Relaxed structures: Cd3SSeTe

In Cd3SSeTe, every Cd atom was replaced by Zn or Hg. Each began in the structure of Cd3SSeTe, and the atoms and the lattice relaxed within its symmetry.

Cd3SSeTe (Imm2), relaxed in r2SCAN (our DFT code):
{"group": "Imm2", "cell": {"a": 4.394, "b": 4.395, "c": 18.403}, "sites": [["Cd", "2a", 0, 0, 0.0054], ["Cd", "2a", 0, 0, 0.3418], ["Cd", "2a", 0, 0, 0.6527], ["S", "2b", 0, 0.5, 0.5787], ["Se", "2b", 0, 0.5, 0.924], ["Te", "2b", 0, 0.5, 0.2473]]}

Cd3SSeTe (Imm2), relaxed in LDA (VASP):
{"group": "Imm2", "cell": {"a": 4.312, "b": 4.313, "c": 18.086}, "sites": [["Cd", "2a", 0, 0, 0.0055], ["Cd", "2a", 0, 0, 0.3416], ["Cd", "2a", 0, 0, 0.6529], ["S", "2b", 0, 0.5, 0.5789], ["Se", "2b", 0, 0.5, 0.9238], ["Te", "2b", 0, 0.5, 0.2473]]}

Cd3SSeTe (Imm2), relaxed in revTPSS (VASP):
{"group": "Imm2", "cell": {"a": 4.405, "b": 4.406, "c": 18.44}, "sites": [["Cd", "2a", 0, 0, 0.0053], ["Cd", "2a", 0, 0, 0.3414], ["Cd", "2a", 0, 0, 0.6534], ["S", "2b", 0, 0.5, 0.579], ["Se", "2b", 0, 0.5, 0.9236], ["Te", "2b", 0, 0.5, 0.2474]]}

Cd3SSeTe (Imm2), relaxed in rev-vdW-DF2 (CP2K):
{"group": "Imm2", "cell": {"a": 4.422, "b": 4.425, "c": 18.544}, "sites": [["Cd", "2a", 0, 0, 0.0056], ["Cd", "2a", 0, 0, 0.342], ["Cd", "2a", 0, 0, 0.6523], ["S", "2b", 0, 0.5, 0.5787], ["Se", "2b", 0, 0.5, 0.9241], ["Te", "2b", 0, 0.5, 0.2472]]}

Zn3SSeTe (Imm2), relaxed in r2SCAN (our DFT code):
{"group": "Imm2", "cell": {"a": 4.062, "b": 4.063, "c": 17.056}, "sites": [["S", "2a", 0, 0, 0.5786], ["Se", "2a", 0, 0, 0.9241], ["Te", "2a", 0, 0, 0.2473], ["Zn", "2b", 0, 0.5, 0.0056], ["Zn", "2b", 0, 0.5, 0.3422], ["Zn", "2b", 0, 0.5, 0.6522]]}

Zn3SSeTe (Imm2), relaxed in LDA (VASP):
{"group": "Imm2", "cell": {"a": 3.997, "b": 3.998, "c": 16.789}, "sites": [["S", "2a", 0, 0, 0.5787], ["Se", "2a", 0, 0, 0.924], ["Te", "2a", 0, 0, 0.2472], ["Zn", "2b", 0, 0.5, 0.0058], ["Zn", "2b", 0, 0.5, 0.3422], ["Zn", "2b", 0, 0.5, 0.6521]]}

Zn3SSeTe (Imm2), relaxed in revTPSS (VASP):
{"group": "Imm2", "cell": {"a": 4.036, "b": 4.037, "c": 16.88}, "sites": [["S", "2b", 0, 0.5, 0.5787], ["Se", "2b", 0, 0.5, 0.924], ["Te", "2b", 0, 0.5, 0.2473], ["Zn", "2a", 0, 0, 0.0057], ["Zn", "2a", 0, 0, 0.342], ["Zn", "2a", 0, 0, 0.6524]]}

Zn3SSeTe (Imm2), relaxed in rev-vdW-DF2 (CP2K):
{"group": "Imm2", "cell": {"a": 4.098, "b": 4.103, "c": 17.189}, "sites": [["S", "2a", 0, 0, 0.5787], ["Se", "2a", 0, 0, 0.9244], ["Te", "2a", 0, 0, 0.2471], ["Zn", "2b", 0, 0.5, 0.006], ["Zn", "2b", 0, 0.5, 0.3421], ["Zn", "2b", 0, 0.5, 0.6516]]}

Hg3SSeTe (Imm2), relaxed in r2SCAN (our DFT code):
{"group": "Imm2", "cell": {"a": 4.425, "b": 4.425, "c": 18.519}, "sites": [["Hg", "2b", 0, 0.5, 0.0054], ["Hg", "2b", 0, 0.5, 0.341], ["Hg", "2b", 0, 0.5, 0.6538], ["S", "2a", 0, 0, 0.579], ["Se", "2a", 0, 0, 0.9235], ["Te", "2a", 0, 0, 0.2474]]}

Hg3SSeTe (Imm2), relaxed in PBEsol (our DFT code):
{"group": "Imm2", "cell": {"a": 4.382, "b": 4.382, "c": 18.385}, "sites": [["Hg", "2a", 0, 0, 0.0055], ["Hg", "2a", 0, 0, 0.3409], ["Hg", "2a", 0, 0, 0.6537], ["S", "2b", 0, 0.5, 0.5791], ["Se", "2b", 0, 0.5, 0.9234], ["Te", "2b", 0, 0.5, 0.2474]]}

Hg3SSeTe (Imm2), relaxed in LDA (VASP):
{"group": "Imm2", "cell": {"a": 4.349, "b": 4.35, "c": 18.221}, "sites": [["Hg", "2a", 0, 0, 0.0055], ["Hg", "2a", 0, 0, 0.3409], ["Hg", "2a", 0, 0, 0.6537], ["S", "2b", 0, 0.5, 0.5791], ["Se", "2b", 0, 0.5, 0.9234], ["Te", "2b", 0, 0.5, 0.2474]]}

Hg3SSeTe (Imm2), relaxed in revTPSS (VASP):
{"group": "Imm2", "cell": {"a": 4.444, "b": 4.444, "c": 18.595}, "sites": [["Hg", "2a", 0, 0, 0.005], ["Hg", "2a", 0, 0, 0.3404], ["Hg", "2a", 0, 0, 0.6547], ["S", "2b", 0, 0.5, 0.5793], ["Se", "2b", 0, 0.5, 0.9231], ["Te", "2b", 0, 0.5, 0.2475]]}

Hg3SSeTe (Imm2), relaxed in rev-vdW-DF2 (CP2K):
{"group": "Imm2", "cell": {"a": 4.47, "b": 4.47, "c": 18.731}, "sites": [["Hg", "2b", 0, 0.5, 0.347], ["Hg", "2b", 0, 0.5, 0.6585], ["Hg", "2b", 0, 0.5, 0.9943], ["S", "2a", 0, 0, 0.9211], ["Se", "2a", 0, 0, 0.5762], ["Te", "2a", 0, 0, 0.2528]]}

Hg3SSeTe (Imm2), held on the lattice of Cd3SSeTe, relaxed in r2SCAN (our DFT code):
{"group": "Imm2", "cell": {"a": 4.394, "b": 4.395, "c": 18.405}, "sites": [["Hg", "2a", 0, 0, 0.0055], ["Hg", "2a", 0, 0, 0.341], ["Hg", "2a", 0, 0, 0.6536], ["S", "2b", 0, 0.5, 0.579], ["Se", "2b", 0, 0.5, 0.9236], ["Te", "2b", 0, 0.5, 0.2474]]}

Hg3SSeTe (Imm2), held on the lattice of Cd3SSeTe, relaxed in PBEsol (our DFT code):
{"group": "Imm2", "cell": {"a": 4.349, "b": 4.35, "c": 18.261}, "sites": [["Hg", "2b", 0, 0.5, 0.0056], ["Hg", "2b", 0, 0.5, 0.341], ["Hg", "2b", 0, 0.5, 0.6535], ["S", "2a", 0, 0, 0.5791], ["Se", "2a", 0, 0, 0.9235], ["Te", "2a", 0, 0, 0.2473]]}

Hg3SSeTe (Imm2), held on the lattice of Cd3SSeTe, relaxed in LDA (VASP):
{"group": "Imm2", "cell": {"a": 4.312, "b": 4.313, "c": 18.087}, "sites": [["Hg", "2b", 0, 0.5, 0.0056], ["Hg", "2b", 0, 0.5, 0.341], ["Hg", "2b", 0, 0.5, 0.6535], ["S", "2a", 0, 0, 0.5791], ["Se", "2a", 0, 0, 0.9234], ["Te", "2a", 0, 0, 0.2473]]}

Hg3SSeTe (Imm2), held on the lattice of Cd3SSeTe, relaxed in revTPSS (VASP):
{"group": "Imm2", "cell": {"a": 4.405, "b": 4.406, "c": 18.439}, "sites": [["Hg", "2a", 0, 0, 0.0052], ["Hg", "2a", 0, 0, 0.3405], ["Hg", "2a", 0, 0, 0.6545], ["S", "2b", 0, 0.5, 0.5793], ["Se", "2b", 0, 0.5, 0.9232], ["Te", "2b", 0, 0.5, 0.2475]]}

Hg3SSeTe (Imm2), held on the lattice of Cd3SSeTe, relaxed in rev-vdW-DF2 (CP2K):
{"group": "Imm2", "cell": {"a": 4.422, "b": 4.425, "c": 18.543}, "sites": [["Hg", "2b", 0, 0.5, 0.0058], ["Hg", "2b", 0, 0.5, 0.3416], ["Hg", "2b", 0, 0.5, 0.6527], ["S", "2a", 0, 0, 0.5789], ["Se", "2a", 0, 0, 0.9239], ["Te", "2a", 0, 0, 0.2472]]}
